Relaxed structures: Sc2HfB6

One point defect at a time was put into Sc2HfB6: B vacancy; Sc vacancy. The perfect cell has 27 atoms. Its lattice was held, and the atoms relaxed.

Sc2HfB6 (P6/mmm), relaxed in PBEsol:
{"group": "P6/mmm", "cell": {"a": 5.415, "c": 3.465}, "sites": [["B", "6k", 0, 0.3328, 0.5], ["Hf", "1a", 0, 0, 0], ["Sc", "2c", "1/3", "2/3", 0]]}

Sc2HfB6 (P6/mmm), relaxed in r2SCAN+SOC:
{"group": "P6/mmm", "cell": {"a": 5.439, "c": 3.501}, "sites": [["B", "6k", 0, 0.3326, 0.5], ["Hf", "1a", 0, 0, 0], ["Sc", "2c", "1/3", "2/3", 0]]}

A neutral B vacancy in Sc2HfB6 (P6/mmm), 27-atom cell, relaxed in r2SCAN:
26
Lattice="2.7192 -4.7098 -3.5047 -5.4384 0 -3.5047 2.7192 4.7098 -3.5047" pbc="T T T"
Hf -0.007 0 -10.483
B -0.921 -1.576 -8.764
B -0.921 1.576 -8.764
Sc 0.004 -3.144 -6.97
Hf -0.015 0 -7.03
Sc 0.004 3.144 -6.97
B 1.835 -3.137 -5.254
B -1.903 -3.01 -5.254
B -0.914 -1.562 -5.254
B 0.904 -1.565 -5.267
B -1.813 0 -5.264
B 1.803 0 -5.281
B 3.62 0 -5.268
B -0.914 1.562 -5.254
B 0.904 1.565 -5.267
B -1.903 3.01 -5.254
B 1.835 3.137 -5.254
B -3.63 0 -5.235
Sc 0.001 -3.143 -3.536
Sc 2.72 -1.564 -3.509
Hf 0.007 0 -3.515
Sc 2.72 1.564 -3.509
Sc 0.001 3.143 -3.536
B 0.911 -1.57 -1.747
B -1.61 0 -1.747
B 0.911 1.57 -1.747

A neutral B vacancy in Sc2HfB6 (P6/mmm), 27-atom cell, relaxed in PBEsol:
26
Lattice="2.7075 -4.6894 -3.4649 -5.4149 0 -3.4649 2.7075 4.6894 -3.4649" pbc="T T T"
Hf -0.002 0 -10.362
B -0.92 -1.567 -8.664
B -0.92 1.567 -8.664
Hf -0.011 0 -6.952
Sc 0.003 -3.133 -6.891
Sc 0.003 3.133 -6.891
B 1.823 -3.121 -5.194
B -1.894 -2.997 -5.194
B -0.907 -1.556 -5.195
B 0.902 -1.558 -5.209
B -3.614 0 -5.177
B -1.805 0 -5.204
B 1.798 0 -5.218
B 3.603 0 -5.208
B -0.907 1.556 -5.195
B 0.902 1.558 -5.209
B -1.894 2.997 -5.194
B 1.823 3.121 -5.194
Sc 0.002 -3.129 -3.494
Sc 2.707 -1.556 -3.47
Hf 0.009 0 -3.476
Sc 2.707 1.556 -3.47
Sc 0.002 3.129 -3.494
B 0.907 -1.562 -1.727
B -1.614 0 -1.724
B 0.907 1.562 -1.727

A neutral B vacancy in Sc2HfB6 (P6/mmm), 27-atom cell, relaxed in r2SCAN+SOC:
26
Lattice="2.7194 -4.7102 -3.5012 -5.4388 0 -3.5012 2.7194 4.7102 -3.5012" pbc="T T T"
Hf -0.006 0 -10.473
B -0.921 -1.576 -8.755
B -0.921 1.576 -8.755
Sc 0.003 -3.145 -6.962
Hf -0.015 0 -7.023
Sc 0.003 3.145 -6.962
B 0.904 -1.565 -5.262
B -1.813 0 -5.259
B 1.803 0 -5.276
B 3.621 0 -5.262
B 0.904 1.565 -5.262
B 1.835 -3.137 -5.248
B -1.903 -3.01 -5.249
B -0.914 -1.562 -5.249
B -3.631 0 -5.23
B -0.914 1.562 -5.249
B -1.903 3.01 -5.249
B 1.835 3.137 -5.248
Sc 0.001 -3.144 -3.533
Sc 2.72 -1.564 -3.506
Hf 0.007 0 -3.511
Sc 2.72 1.564 -3.506
Sc 0.001 3.144 -3.533
B 0.911 -1.569 -1.746
B -1.609 0 -1.745
B 0.911 1.569 -1.746

A neutral Sc vacancy in Sc2HfB6 (P6/mmm), 27-atom cell, relaxed in r2SCAN:
{"group": "R32", "cell": {"a": 9.42, "c": 10.514}, "sites": [["B", "18f", 0.1094, 0.5551, 0.1657], ["B", "18f", 0.1102, 0.8881, 0.1714], ["B", "18f", 0.1105, 0.5555, 0.4969], ["Hf", "9d", 0, 0.6698, 0], ["Sc", "6c", 0, 0, 0.3321], ["Sc", "9d", 0, 0.3302, 0]]}

A neutral Sc vacancy in Sc2HfB6 (P6/mmm), 27-atom cell, relaxed in PBEsol:
{"group": "R32", "cell": {"a": 9.379, "c": 10.395}, "sites": [["B", "18f", 0.1094, 0.5551, 0.1657], ["B", "18f", 0.1104, 0.8884, 0.1712], ["B", "18f", 0.1104, 0.5553, 0.497], ["Hf", "9d", 0, 0.6696, 0], ["Sc", "6c", 0, 0, 0.3322], ["Sc", "9d", 0, 0.3304, 0]]}

A neutral Sc vacancy in Sc2HfB6 (P6/mmm), 27-atom cell, relaxed in r2SCAN+SOC:
{"group": "R32", "cell": {"a": 9.42, "c": 10.504}, "sites": [["B", "18f", 0.1094, 0.5552, 0.6657], ["B", "18f", 0.1102, 0.8881, 0.6714], ["B", "18f", 0.1105, 0.5555, 0.9969], ["Hf", "9e", 0, 0.6697, 0.5], ["Sc", "6c", 0, 0, 0.168], ["Sc", "9e", 0, 0.3302, 0.5]]}
